Computed properties of Hg2SnGeBi3P (P1)

This crystal was modelled from Hg2SnGeAs4 (I-4) by replacing 25% of the As by P in an ordered pattern, then replacing As by Bi.

How was it computed?
Structure relaxed by r2SCAN in the program VASP. Relaxed separately: PBEsol (VASP) and the machine-learned potential PET-MAD-S 1.6.

Computing times, on virtual CPUs of a shared Intel Xeon server
Method | k-points | One run
r2SCAN (VASP) | 7×7×8 | not given
r2SCAN (GPAW) | 7×7×8 | 25 min on 8 CPUs
PBEsol (VASP) | 7×7×8 | not given
PET-MAD-S 1.6 | n/a | under 1 s on 1 CPU
One run is the wall time to compute the 8-atom cell from scratch, at fixed geometry with those k-points, plus any analysis of its bands, orbitals and charges, which differs between methods.

An atom moved by 0.9 Å as the cell relaxed, so its bonds may not be those that it was built with. The formation energy's elemental references include orthorhombic P.

What does the calculation predict?
Formation energy (eV/atom): r2SCAN gives 0.127, PBEsol gives 0.131, PET-MAD-S 1.6 gives 0.127
Volume per atom (Å³): r2SCAN gives 32.49, PBEsol gives 31.42, PET-MAD-S 1.6 gives 32.76
Bulk modulus (GPa): PET-MAD-S 1.6 gives 33

It has no band gap in r2SCAN.

What is known of its stability?
At 0 K, PET-MAD-S 1.6 finds no imaginary vibration in a supercell of 64 atoms. In r2SCAN it is unstable against its elements.

Where are the atoms?
The crystal is triclinic (P1). Its primitive cell in extended XYZ format, in Å:
8
Lattice="-3.4038 3.0733 6.1952 3.0793 -3.2198 6.1072 3.522 3.3358 -6.2686" pbc="T T T"
Ge -0.131 3.148 2.895
P 1.565 -1.335 7.525
Bi 1.548 1.345 -1.549
Bi -1.863 1.619 8.041
Bi 1.428 1.328 4.266
Sn 3.241 3.235 -0.059
Hg 2.666 2.969 6.251
Hg 4.173 0.374 2.916